Relaxed structures: MgZn3O4

One point defect at a time was put into MgZn3O4: O vacancy (site 1 of 4); Zn vacancy (site 2 of 3). The perfect cell has 32 atoms. Its lattice was held, and the atoms relaxed.

A neutral O vacancy (site 1 of 4) in MgZn3O4 (P3m1), 32-atom cell, relaxed in PBEsol (VASP):
{"group": "P3m1", "cell": {"a": 6.503, "c": 10.365}, "sites": [["Mg", "1c", "2/3", "1/3", 0.0064], ["Mg", "3d", 0.1676, 0.3353, 0.9996], ["O", "1b", "1/3", "2/3", 0.059], ["O", "1c", "2/3", "1/3", 0.3069], ["O", "1c", "2/3", "1/3", 0.8138], ["O", "3d", 0.1681, 0.3361, 0.3148], ["O", "3d", 0.1705, 0.3411, 0.8064], ["O", "3d", 0.3305, 0.1652, 0.059], ["O", "3d", 0.3316, 0.1658, 0.5582], ["Zn", "1b", "1/3", "2/3", 0.2489], ["Zn", "1b", "1/3", "2/3", 0.7232], ["Zn", "1c", "2/3", "1/3", 0.4989], ["Zn", "3d", 0.178, 0.3559, 0.5073], ["Zn", "3d", 0.3299, 0.1649, 0.2517], ["Zn", "3d", 0.3346, 0.1673, 0.7501]]}

A neutral Zn vacancy (site 2 of 3) in MgZn3O4 (P3m1), 32-atom cell, spin-polarized, relaxed in PBEsol (VASP):
{"group": "P3m1", "cell": {"a": 6.503, "c": 10.365}, "sites": [["Mg", "1b", "1/3", "2/3", 0.004], ["Mg", "3d", 0.3354, 0.1677, 0.0049], ["O", "1a", 0, 0, 0.0247], ["O", "1a", 0, 0, 0.5661], ["O", "1b", "1/3", "2/3", 0.3081], ["O", "1b", "1/3", "2/3", 0.8111], ["O", "3d", 0.0005, 0.5002, 0.5588], ["O", "3d", 0.0007, 0.5004, 0.0595], ["O", "3d", 0.3399, 0.17, 0.81], ["O", "3d", 0.3559, 0.178, 0.3127], ["Zn", "1a", 0, 0, 0.7639], ["Zn", "1b", "1/3", "2/3", 0.4998], ["Zn", "3d", 0.0005, 0.5003, 0.7496], ["Zn", "3d", 0.3279, 0.1639, 0.4985], ["Zn", "3d", 0.5002, 0.0004, 0.2497]]}
